Crystal record: Au2Pd2In3Sn (Pmm2)

Au2Pd2In3Sn was built from Au2Cu2In3Sn (Pmm2; itself made from Au4In3Sn by substitution) by replacing Cu by Pd.

How was it computed?
PBE: plane-wave DFT, gave the structure
PET-OMAD-S: machine-learned potential, relaxed for itself

Computing times, on virtual CPUs of a shared Intel Xeon (Granite Rapids) server
Method | k-points | One run
PBE | 11×10×4 | 1.7 min on 4 CPUs
r2SCAN+SOC | 11×10×4 | 8.1 min on 6 CPUs
PET-OMAD-S | n/a | under 1 s on 1 CPU
One run is the wall time to compute the 8-atom cell from scratch, at fixed geometry with those k-points, plus any analysis of its bands, orbitals and charges, which differs between methods.

The density of states is a broadened average over interpolated bands, and can be 20% or more from the value at the Fermi level itself.

Where are the atoms?
{"space_group": "Pmm2 (No. 25)", "abc_angstrom": [3.494, 4.364, 10.781], "angles": [90, 90, 90], "sites": [["Pd", "1b", 0, 0.5, 0.5841], ["Pd", "1a", 0, 0, 0.414], ["In", "1b", 0, 0.5, 0.8389], ["In", "1a", 0, 0, 0.158], ["In", "1c", 0.5, 0, 0.6384], ["Sn", "1d", 0.5, 0.5, 0.3661], ["Au", "1d", 0.5, 0.5, 0.089], ["Au", "1c", 0.5, 0, 0.9115]]}

What is known of its stability?
At 0 K, PET-OMAD-S finds it unstable, with imaginary vibration in a supercell of 64 atoms (down to 30i cm⁻¹).

What does the calculation predict?
Property | Method and value
Formation energy (eV/atom) | PBE gives −0.324, PET-OMAD-S gives −0.347
Volume per atom (Å³) | PBE gives 20.55, PET-OMAD-S gives 19.23
Bulk modulus (GPa) | PET-OMAD-S gives 96
Density of states within 0.4 eV of E_F (states/eV per atom) | PBE gives 0.37

It has no band gap in PBE.